Relaxed structures: BaSb2O6

One point defect at a time was put into BaSb2O6: O vacancy; H interstitial. The perfect cell has 27 atoms. Its lattice was held, and the atoms relaxed.

A neutral H interstitial in BaSb2O6 (P-31m), 27-atom cell, relaxed in PBEsol (VASP):
28
Lattice="-2.6675 -4.6202 5.7503 5.335 0 5.7503 -2.6675 4.6202 5.7503" pbc="T T T"
O -1.604 -2.967 3.923
O -1.604 2.967 3.923
O 3.216 0 4.009
Ba 0.333 0 5.768
O -3.234 0 7.274
O -0.98 -1.774 7.393
O -0.98 1.774 7.393
O 1.633 -2.844 7.45
O 1.633 2.844 7.45
O 2.138 0 7.62
Sb -2.641 -1.524 8.486
Sb -2.641 1.524 8.486
Sb -0.015 -3.081 8.585
Sb 2.679 -1.629 8.638
Sb 2.679 1.629 8.638
Sb -0.015 3.081 8.585
O -1.993 0 9.595
O -1.667 -2.816 9.686
O -1.667 2.816 9.686
O 1.03 -1.808 9.773
O 1.03 1.808 9.773
O 3.305 0 9.998
H 2.802 0 10.86
Ba -0.185 0 11.445
O 1.655 -2.889 13.219
O -3.267 0 13.182
O 1.655 2.889 13.219
Ba -0.006 0 17.213
